Relaxed structures: BaSrHf2O6

Biaxial strain was applied to BaSrHf2O6 in the (001) plane. Positive strain is tensile. The atoms and the rest of the lattice relaxed, so that the only stress is the imposed one.

BaSrHf2O6 (P4/mmm), unstable to distortion according to a learned potential, relaxed in r2SCAN+rVV10 (VASP):
{"group": "P4/mmm", "cell": {"a": 4.125, "c": 8.25}, "sites": [["Ba", "1c", 0.5, 0.5, 0], ["Hf", "2g", 0, 0, 0.2533], ["O", "1a", 0, 0, 0], ["O", "1b", 0, 0, 0.5], ["O", "4i", 0, 0.5, 0.2564], ["Sr", "1d", 0.5, 0.5, 0.5]]}

BaSrHf2O6 (P4/mmm), -3% biaxial strain in the (001) plane, relaxed in r2SCAN (VASP):
{"group": "P4/mmm", "cell": {"a": 4.01, "c": 8.397}, "sites": [["Ba", "1c", 0.5, 0.5, 0], ["Hf", "2g", 0, 0, 0.2537], ["O", "1a", 0, 0, 0], ["O", "1b", 0, 0, 0.5], ["O", "4i", 0, 0.5, 0.257], ["Sr", "1d", 0.5, 0.5, 0.5]]}

BaSrHf2O6 (P4/mmm), -3% biaxial strain in the (001) plane, relaxed in PBEsol (VASP):
{"group": "P4/mmm", "cell": {"a": 3.997, "c": 8.361}, "sites": [["Ba", "1c", 0.5, 0.5, 0], ["Hf", "2g", 0, 0, 0.2532], ["O", "1a", 0, 0, 0], ["O", "1b", 0, 0, 0.5], ["O", "4i", 0, 0.5, 0.2565], ["Sr", "1d", 0.5, 0.5, 0.5]]}

BaSrHf2O6 (P4/mmm), -3% biaxial strain in the (001) plane, relaxed in r2SCAN+rVV10 (VASP):
{"group": "P4/mmm", "cell": {"a": 4.001, "c": 8.375}, "sites": [["Ba", "1c", 0.5, 0.5, 0], ["Hf", "2g", 0, 0, 0.2537], ["O", "1a", 0, 0, 0], ["O", "1b", 0, 0, 0.5], ["O", "4i", 0, 0.5, 0.2571], ["Sr", "1d", 0.5, 0.5, 0.5]]}

BaSrHf2O6 (P4/mmm), -1.5% biaxial strain in the (001) plane, relaxed in r2SCAN (VASP):
{"group": "P4/mmm", "cell": {"a": 4.072, "c": 8.33}, "sites": [["Ba", "1c", 0.5, 0.5, 0], ["Hf", "2g", 0, 0, 0.2535], ["O", "1a", 0, 0, 0], ["O", "1b", 0, 0, 0.5], ["O", "4i", 0, 0.5, 0.2566], ["Sr", "1d", 0.5, 0.5, 0.5]]}

BaSrHf2O6 (P4/mmm), -1.5% biaxial strain in the (001) plane, relaxed in r2SCAN+rVV10 (VASP):
{"group": "P4/mmm", "cell": {"a": 4.063, "c": 8.31}, "sites": [["Ba", "1c", 0.5, 0.5, 0], ["Hf", "2g", 0, 0, 0.2535], ["O", "1a", 0, 0, 0], ["O", "1b", 0, 0, 0.5], ["O", "4i", 0, 0.5, 0.2567], ["Sr", "1d", 0.5, 0.5, 0.5]]}

BaSrHf2O6 (P4/mmm), +1.5% biaxial strain in the (001) plane, relaxed in r2SCAN (VASP):
{"group": "P4/mmm", "cell": {"a": 4.196, "c": 8.212}, "sites": [["Ba", "1c", 0.5, 0.5, 0], ["Hf", "2g", 0, 0, 0.2531], ["O", "1a", 0, 0, 0], ["O", "1b", 0, 0, 0.5], ["O", "4i", 0, 0.5, 0.2561], ["Sr", "1d", 0.5, 0.5, 0.5]]}

BaSrHf2O6 (P4/mmm), +1.5% biaxial strain in the (001) plane, relaxed in r2SCAN+rVV10 (VASP):
{"group": "P4/mmm", "cell": {"a": 4.187, "c": 8.195}, "sites": [["Ba", "1c", 0.5, 0.5, 0], ["Hf", "2g", 0, 0, 0.2531], ["O", "1a", 0, 0, 0], ["O", "1b", 0, 0, 0.5], ["O", "4i", 0, 0.5, 0.2561], ["Sr", "1d", 0.5, 0.5, 0.5]]}

BaSrHf2O6 (P4/mmm), +3% biaxial strain in the (001) plane, relaxed in r2SCAN (VASP):
{"group": "P4/mmm", "cell": {"a": 4.258, "c": 8.161}, "sites": [["Ba", "1c", 0.5, 0.5, 0], ["Hf", "2g", 0, 0, 0.2529], ["O", "1a", 0, 0, 0], ["O", "1b", 0, 0, 0.5], ["O", "4i", 0, 0.5, 0.2558], ["Sr", "1d", 0.5, 0.5, 0.5]]}

BaSrHf2O6 (P4/mmm), +3% biaxial strain in the (001) plane, relaxed in r2SCAN+rVV10 (VASP):
{"group": "P4/mmm", "cell": {"a": 4.249, "c": 8.145}, "sites": [["Ba", "1c", 0.5, 0.5, 0], ["Hf", "2g", 0, 0, 0.2529], ["O", "1a", 0, 0, 0], ["O", "1b", 0, 0, 0.5], ["O", "4i", 0, 0.5, 0.2559], ["Sr", "1d", 0.5, 0.5, 0.5]]}

BaSrHf2O6 (P4/mmm), +3% biaxial strain in the (001) plane, other dimensions held, relaxed in r2SCAN (VASP):
{"group": "P4/mmm", "cell": {"a": 4.258, "c": 8.268}, "sites": [["Ba", "1c", 0.5, 0.5, 0], ["Hf", "2g", 0, 0, 0.2532], ["O", "1a", 0, 0, 0], ["O", "1b", 0, 0, 0.5], ["O", "4i", 0, 0.5, 0.256], ["Sr", "1d", 0.5, 0.5, 0.5]]}

BaSrHf2O6 (P4/mmm), +3% biaxial strain in the (001) plane, other dimensions held, relaxed in r2SCAN+rVV10 (VASP):
{"group": "P4/mmm", "cell": {"a": 4.249, "c": 8.25}, "sites": [["Ba", "1c", 0.5, 0.5, 0], ["Hf", "2g", 0, 0, 0.2531], ["O", "1a", 0, 0, 0], ["O", "1b", 0, 0, 0.5], ["O", "4i", 0, 0.5, 0.2559], ["Sr", "1d", 0.5, 0.5, 0.5]]}
